Tetragonal FeRhCu2 from first principles

This crystal was derived from FeRhNi2 (P4/mmm) by replacing Ni by Cu.

How was it computed?
We optimised the atoms and lattice with plane-wave r2SCAN in VASP, keeping the symmetry. We then ran v2-sregTM (VASP) on the result. For comparison we relaxed it with PBEsol (VASP) and the machine-learned potential PET-OMat-S.

Computing times, on virtual CPUs of a shared Intel Xeon server
Method | k-points | One run
r2SCAN (VASP) | 10×10×9 | not given
PBEsol (VASP) | 10×10×9 | not given
r2SCAN+SOC (VASP) | 10×10×9 | not given
v2-sregTM (VASP) | 10×10×9 | not given
TPSS (VASP) | 10×10×9 | not given
PET-OMat-S | n/a | under 1 s on 1 CPU
PBEsol+DMFT (w2dynamics) | 16×16×16 | 9.8 min on 8 CPUs
One run is the wall time to compute the 4-atom cell from scratch, at fixed geometry with those k-points, plus any analysis of its bands, orbitals and charges, which differs between methods. DMFT's k-points and times are for primitive cells, which can have fewer atoms, and one run covers its bands and all the iterations of its loop.

r2SCAN tends to overstate a metal's moments. The Fermi velocity is from interpolated bands, which at times puts it 10 to 20% too low. v2-sregTM is a simplified and regularised form of Tao and Mo's meta-GGA. The density of states is a broadened average over interpolated bands, and can be 20% or more from the value at the Fermi level itself. Bulk FeRhCu2 was computed with parallel spins. At its relaxed geometry under PBEsol, the lower of two antiparallel starts ends about 20 meV per magnetic atom higher, and no other order was tried.

Where are the atoms?
The crystal is tetragonal, P4/mmm (No. 123), with a = 3.592 Å, c = 3.861 Å. Its sites are Fe 1a (0, 0, 0); Cu 2e (0, 1/2, 1/2); Rh 1c (1/2, 1/2, 0).

What does the calculation predict?
Property | r2SCAN | PBEsol | PET-OMat-S | v2-sregTM
Formation energy (eV/atom) | −0.013 | 0.070 | 0.037 | n/a
Spin moment per atom (μB) | 1.04 | 0.95 | n/a | 0.95
Volume per atom (Å³) | 12.46 | 12.12 | 12.63 | n/a
Bulk modulus (GPa) | 186 | 191 | 154 | n/a
Density of states at E_F (states/eV per atom) | 0.63 | 0.80 | n/a | 0.73
Shear modulus (GPa) | 64 | 68 | 60 | n/a
Highest phonon at Γ (cm⁻¹) | n/a | 256 | 247 | n/a
Mean Fermi velocity (10⁵ m/s) | 3.3 | 3.0 | n/a | 3.3

It has no band gap in r2SCAN, and the states at the Fermi level are mainly Fe d and Cu d. The hybrid HSE06 in the program VASP has no result, as it failed a test of convergence. Dynamical mean-field theory (PBEsol+DMFT in w2dynamics; U = 6.6 eV and J = 0.82 eV on Fe d; U = 4.5 eV and J = 0.67 eV on Rh d) describes the paramagnet at 600 K. Such results depend on U and J. The paramagnet is a bad metal, in which d electrons of Fe scatter too strongly to form quasiparticles, so it has no mass enhancement. It has unscreened d moments of up to 2.7 μB.

What is known of its stability?
At 0 K, PBEsol finds no imaginary vibration at the zone centre.